Relaxed structures: AgCu2PS4

The amount of C in AgCu2PS4 was varied, by putting it in place of one P atom in cells of 64 and 32 atoms. In each cell the atoms and the lattice relaxed.

C substituting for P in AgCu2PS4 (Pmn21), 12.5% C, relaxed in r2SCAN:
64
Lattice="-7.5951 -6.2223 -6.1543 7.5951 6.2303 -6.1625 7.5951 -6.2223 -6.1543" pbc="T T T"
S 6.093 -4.175 -16.137
S 9.097 -4.175 -16.137
Ag 3.962 -5.266 -15.361
C 7.595 -5.014 -15.437
S 7.595 -4.794 -13.581
S 2.115 -8.374 -13.104
S 2.098 -2.074 -13.108
S 5.463 -2.105 -13.116
S 9.728 -2.105 -13.116
S 3.756 -5.389 -12.856
Cu 5.726 -4.303 -12.405
Cu 9.464 -4.303 -12.405
P 3.777 -7.401 -12.327
Ag 0 -7.187 -12.272
Cu 1.894 -4.205 -12.255
P 3.793 -1.153 -12.337
P 11.397 -1.153 -12.337
Ag 7.595 -0.946 -12.283
Cu 1.852 -10.518 -12.196
Ag 0 -0.864 -12.189
S 3.758 -7.616 -10.261
S 3.802 -1.37 -10.277
S 11.388 -1.37 -10.277
S 5.92 -4.158 -10.112
S 9.27 -4.158 -10.112
S -1.671 -4.035 -9.991
S 1.671 -4.035 -9.991
S 5.893 2.066 -10.005
S 9.297 2.066 -10.005
S 0 -7.027 -9.778
S 7.595 -0.869 -9.777
S 0 -0.598 -9.739
P 7.595 -5.091 -9.309
Cu -1.833 -8.288 -9.221
Cu 1.833 -8.288 -9.221
Ag -3.787 -5.283 -9.21
Ag 3.787 -5.283 -9.21
P 0 -5.014 -9.241
Cu 5.703 -2.041 -9.22
Cu 9.487 -2.041 -9.22
Cu -1.826 -1.827 -9.198
Cu 1.826 -1.827 -9.198
Ag 3.633 0.957 -9.207
P 7.595 1.147 -9.248
S 7.595 -4.855 -7.257
S 0 -4.849 -7.17
S 7.595 1.351 -7.181
S 5.497 4.149 -6.954
S 5.48 -2.152 -6.949
S -2.121 -2.082 -6.935
S 2.121 -2.082 -6.935
S -3.819 -5.367 -6.701
S 3.819 -5.367 -6.701
S 3.839 0.833 -6.701
P 3.818 -1.179 -6.173
Ag 0 -0.743 -6.196
Cu -1.918 -4.229 -6.113
Cu 1.918 -4.229 -6.113
Cu 5.701 2.018 -6.101
Cu 5.743 -4.296 -6.042
S 3.837 -1.394 -4.107
S 0 -0.883 -3.687
Cu -1.899 -1.998 -3.06
Cu 1.899 -1.998 -3.06

C substituting for P in AgCu2PS4 (Pmn21), 12.5% C, relaxed in PBEsol:
64
Lattice="-7.4733 -6.1853 -6.1008 7.4733 6.1924 -6.1081 7.4733 -6.1853 -6.1008" pbc="T T T"
S 5.974 -4.155 -15.988
S 8.973 -4.155 -15.988
C 7.473 -4.998 -15.3
Ag 3.881 -5.256 -15.237
S 7.473 -4.79 -13.45
S 2.047 -8.34 -12.986
S 2.029 -2.065 -12.993
S 5.412 -2.111 -13.001
S 9.535 -2.111 -13.001
S 3.694 -5.334 -12.777
Cu 5.629 -4.275 -12.284
Cu 9.317 -4.275 -12.284
P 3.716 -7.345 -12.221
Ag 0 -7.127 -12.175
P 3.737 -1.137 -12.232
P 11.21 -1.137 -12.232
Ag 7.473 -0.929 -12.18
Cu 1.833 -10.452 -12.085
Cu 1.868 -4.167 -12.143
Ag 0 -0.839 -12.095
S 3.744 -1.347 -10.163
S 11.203 -1.347 -10.163
S 3.695 -7.548 -10.144
S 5.792 -4.126 -10.025
S 9.155 -4.126 -10.025
S -1.678 -3.998 -9.905
S 1.678 -3.998 -9.905
S 5.761 2.066 -9.92
S 9.186 2.066 -9.92
S 0 -7.012 -9.725
S 7.473 -0.885 -9.721
S 0 -0.606 -9.677
P 7.473 -5.07 -9.227
P 0 -4.997 -9.166
P 7.473 1.133 -9.171
Cu -1.802 -8.245 -9.131
Cu 1.802 -8.245 -9.131
Ag -3.723 -5.262 -9.136
Ag 3.723 -5.262 -9.136
Cu 5.618 -2.041 -9.13
Cu 9.329 -2.041 -9.13
Cu -1.797 -1.829 -9.111
Cu 1.797 -1.829 -9.111
Ag 3.592 0.929 -9.136
S 7.473 -4.832 -7.168
S 0 -4.846 -7.086
S 7.473 1.327 -7.094
S 5.426 -2.155 -6.885
S -2.05 -2.073 -6.876
S 2.05 -2.073 -6.876
S 5.445 4.12 -6.892
S -3.754 -5.312 -6.674
S 3.754 -5.312 -6.674
S 3.779 0.851 -6.677
Cu -1.889 -4.189 -6.058
Cu 1.889 -4.189 -6.058
P 3.758 -1.16 -6.12
Ag 0 -0.737 -6.137
Cu 5.641 -4.266 -5.984
Cu 5.605 2.019 -6.043
S 3.779 -1.362 -4.043
S 0 -0.9 -3.681
Cu -1.867 -1.992 -3.027
Cu 1.867 -1.992 -3.027

C substituting for P in AgCu2PS4 (Pmn21), 12.5% C, relaxed in r2SCAN+D3(BJ)-ATM:
64
Lattice="-7.5626 -6.1887 -6.1308 7.5626 6.1963 -6.1387 7.5626 -6.1887 -6.1308" pbc="T T T"
S 6.065 -4.15 -16.079
S 9.06 -4.15 -16.079
C 7.563 -4.987 -15.379
Ag 3.942 -5.231 -15.305
S 7.563 -4.759 -13.53
S 2.103 -8.332 -13.055
S 2.084 -2.063 -13.059
S 5.441 -2.097 -13.066
S 9.684 -2.097 -13.066
S 3.736 -5.355 -12.811
Cu 5.7 -4.288 -12.354
Cu 9.425 -4.288 -12.354
P 3.761 -7.36 -12.281
P 3.777 -1.145 -12.29
P 11.348 -1.145 -12.29
Cu 1.845 -10.465 -12.15
Ag 0 -7.154 -12.225
Cu 1.884 -4.183 -12.204
Ag 7.563 -0.949 -12.236
Ag 0 -0.866 -12.143
S 3.742 -7.575 -10.219
S 3.786 -1.362 -10.235
S 11.339 -1.362 -10.235
S 5.891 -4.137 -10.076
S 9.234 -4.137 -10.076
S -1.667 -4.01 -9.953
S 1.667 -4.01 -9.953
S 5.864 2.054 -9.966
S 9.262 2.054 -9.966
S 0 -6.994 -9.743
S 7.563 -0.873 -9.742
S 0 -0.599 -9.703
P 7.563 -5.068 -9.275
Cu -1.827 -8.238 -9.181
Cu 1.827 -8.238 -9.181
Ag -3.769 -5.251 -9.176
Ag 3.769 -5.251 -9.176
P 0 -4.987 -9.205
Cu 5.678 -2.031 -9.183
Cu 9.448 -2.031 -9.183
Cu -1.82 -1.814 -9.159
Cu 1.82 -1.814 -9.159
Ag 3.621 0.958 -9.174
P 7.563 1.137 -9.212
S 7.563 -4.83 -7.229
S 0 -4.826 -7.139
S 7.563 1.342 -7.15
S -2.106 -2.07 -6.908
S 2.106 -2.07 -6.908
S 5.46 -2.144 -6.925
S 5.479 4.126 -6.928
S -3.801 -5.331 -6.68
S 3.801 -5.331 -6.68
S 3.826 0.834 -6.68
Ag 0 -0.736 -6.175
Cu -1.909 -4.207 -6.087
Cu 1.909 -4.207 -6.087
P 3.802 -1.171 -6.15
Cu 5.679 2.006 -6.073
Cu 5.717 -4.276 -6.019
S 3.821 -1.386 -4.089
S 0 -0.887 -3.677
Cu -1.891 -1.986 -3.046
Cu 1.891 -1.986 -3.046

C substituting for P in AgCu2PS4 (Pmn21), 12.5% C, relaxed in HSE06:
64
Lattice="-7.6779 -6.2587 -6.1904 7.6779 6.2585 -6.1903 7.6779 -6.2587 -6.1904" pbc="T T T"
S 6.197 -4.212 -16.217
S 9.159 -4.212 -16.217
Ag 4.037 -5.324 -15.459
C 7.678 -5.053 -15.515
S 7.678 -4.808 -13.682
S 2.159 -8.418 -13.152
S 2.138 -2.077 -13.157
S 5.498 -2.113 -13.164
S 9.858 -2.113 -13.164
S 3.792 -5.459 -12.937
Cu 5.785 -4.367 -12.474
Cu 9.571 -4.367 -12.474
P 3.816 -7.453 -12.396
Ag 0 -7.224 -12.353
P 3.831 -1.174 -12.405
P 11.525 -1.174 -12.405
Ag 7.678 -0.955 -12.356
Cu 1.894 -10.624 -12.254
Cu 1.915 -4.25 -12.318
Ag 0 -0.848 -12.26
S 3.844 -1.391 -10.357
S 11.512 -1.391 -10.357
S 3.8 -7.659 -10.343
S 6.008 -4.192 -10.151
S 9.347 -4.192 -10.151
S -1.665 -4.079 -10.027
S 1.665 -4.079 -10.027
S 5.98 2.061 -10.033
S 9.376 2.061 -10.033
S 0 -7.042 -9.838
S 7.678 -0.843 -9.832
S 0 -0.576 -9.79
P 7.678 -5.114 -9.366
Cu -1.855 -8.332 -9.269
Cu 1.855 -8.332 -9.269
Ag -3.835 -5.318 -9.282
Ag 3.835 -5.318 -9.282
P 0 -5.044 -9.291
Cu 5.771 -2.035 -9.261
Cu 9.585 -2.035 -9.261
Ag 3.641 0.935 -9.269
P 7.678 1.154 -9.296
Cu -1.846 -1.813 -9.236
Cu 1.846 -1.813 -9.236
S 7.678 -4.863 -7.326
S 0 -4.881 -7.234
S 7.678 1.355 -7.241
S 5.519 -2.159 -6.961
S -2.169 -2.087 -6.952
S 2.169 -2.087 -6.952
S 5.54 4.182 -6.967
S -3.855 -5.435 -6.753
S 3.855 -5.435 -6.753
S 3.886 0.799 -6.746
Ag 0 -0.733 -6.251
P 3.862 -1.194 -6.206
Cu 5.784 -4.365 -6.064
Cu -1.938 -4.276 -6.14
Cu 1.938 -4.276 -6.14
Cu 5.763 2.008 -6.127
S 3.878 -1.4 -4.152
S 0 -0.848 -3.715
Cu -1.913 -1.988 -3.077
Cu 1.913 -1.988 -3.077

C substituting for P in AgCu2PS4 (Pmn21), 25% C, relaxed in r2SCAN:
32
Lattice="0 6.1848 6.1362 0 -6.1969 6.1486 7.5509 -0.006 6.1424" pbc="T T T"
S 0 -0.645 2.58
C 0 1.158 3.044
S 0 1.362 4.904
S 0 -4.828 5.074
S 2.108 -2.128 5.359
S 3.794 0.835 5.602
P 3.774 -1.177 6.13
Ag 0 -0.811 6.12
Cu 1.842 1.927 6.094
Cu 1.851 -4.267 6.276
Ag 0 5.302 6.267
S 3.744 -1.4 8.19
S 3.807 4.791 8.184
S 1.677 2.111 8.382
S 1.506 -4.2 8.498
S 6.044 1.99 8.492
S 0 -0.853 8.615
Ag 3.695 -5.241 9.237
Cu 1.824 -2.075 9.237
Cu 5.723 -1.897 9.237
Ag 3.856 0.95 9.231
P 0 1.161 9.154
Cu 5.727 4.115 9.23
Cu 1.828 4.294 9.23
S 2.082 -2.097 11.5
S 5.443 -2.134 11.501
S 5.469 4.094 11.494
S 3.757 0.829 11.745
Cu 5.709 1.921 12.236
P 3.776 -1.183 12.272
Cu 5.7 -4.273 12.418
S 5.874 2.105 14.525

C substituting for P in AgCu2PS4 (Pmn21), 25% C, relaxed in PBEsol:
32
Lattice="0 6.1477 6.0833 0 -6.1589 6.0948 7.4269 -0.0056 6.0891" pbc="T T T"
S 0 -0.648 2.537
C 0 1.143 3.018
S 0 1.34 4.871
S 0 -4.814 5.052
S 2.036 -2.126 5.315
S 3.732 0.852 5.516
P 3.711 -1.159 6.074
Ag 0 -0.797 6.064
Cu 1.818 1.921 6.052
Cu 1.829 -4.234 6.223
Ag 0 5.286 6.205
S 3.681 -1.37 8.145
S 3.746 4.783 8.139
S 1.685 2.114 8.307
S 1.502 -4.172 8.429
S 5.924 1.981 8.423
S 0 -0.869 8.51
Ag 3.647 -5.225 9.146
Ag 3.78 0.928 9.14
P 0 1.146 9.072
Cu 1.793 -2.065 9.166
Cu 5.63 -1.899 9.166
Cu 5.634 4.089 9.161
Cu 1.796 4.254 9.161
S 2.012 -2.095 11.402
S 5.39 -2.132 11.404
S 5.415 4.058 11.397
S 3.694 0.847 11.605
Cu 5.609 1.916 12.141
P 3.715 -1.165 12.163
Cu 5.598 -4.24 12.313
S 5.742 2.108 14.396

C substituting for P in AgCu2PS4 (Pmn21), 25% C, relaxed in r2SCAN+D3(BJ)-ATM:
32
Lattice="0 6.1508 6.1144 0 -6.1636 6.1276 7.5179 -0.0064 6.121" pbc="T T T"
S 0 -0.647 2.571
C 0 1.15 3.034
S 0 1.355 4.887
S 0 -4.802 5.057
S 2.095 -2.117 5.339
S 3.779 0.837 5.579
P 3.757 -1.169 6.109
Ag 0 -0.812 6.099
Cu 1.833 1.914 6.074
Ag 0 5.271 6.245
Cu 1.842 -4.244 6.256
S 3.727 -1.392 8.164
S 3.791 4.765 8.158
S 1.674 2.1 8.35
S 1.503 -4.178 8.468
S 6.015 1.979 8.461
S 0 -0.855 8.583
P 0 1.153 9.121
Ag 3.684 -5.209 9.205
Cu 1.818 -2.062 9.208
Cu 5.697 -1.889 9.205
Ag 3.834 0.948 9.199
Cu 5.7 4.095 9.201
Cu 1.821 4.268 9.199
S 2.069 -2.087 11.46
S 5.423 -2.124 11.46
S 5.449 4.071 11.454
S 3.739 0.831 11.7
P 3.761 -1.176 12.229
Cu 5.685 1.907 12.195
Cu 5.676 -4.25 12.377
S 5.844 2.093 14.471

C substituting for P in AgCu2PS4 (Pmn21), 25% C, relaxed in HSE06:
32
Lattice="0 6.2346 6.1741 0 -6.2466 6.1864 7.5945 -0.006 6.1803" pbc="T T T"
S 0 -0.603 2.587
C 0 1.176 3.072
S 0 1.373 4.91
S 0 -4.85 5.075
S 2.139 -2.143 5.411
S 3.815 0.797 5.629
Ag 0 -0.814 6.131
Cu 1.856 1.926 6.131
P 3.798 -1.198 6.168
Cu 1.868 -4.328 6.329
Ag 0 5.382 6.295
S 3.768 -1.414 8.216
S 3.826 4.827 8.21
S 1.676 2.119 8.453
S 1.495 -4.236 8.572
S 6.1 2.004 8.566
S 0 -0.811 8.651
P 0 1.183 9.205
Ag 3.701 -5.305 9.284
Cu 1.823 -2.076 9.296
Cu 5.768 -1.893 9.294
Ag 3.893 0.936 9.277
Cu 5.771 4.164 9.289
Cu 1.826 4.347 9.288
S 2.103 -2.104 11.595
S 5.456 -2.149 11.591
S 5.491 4.137 11.589
S 3.779 0.791 11.809
P 3.797 -1.204 12.348
Cu 5.739 1.92 12.311
Cu 5.727 -4.334 12.509
S 5.919 2.113 14.633
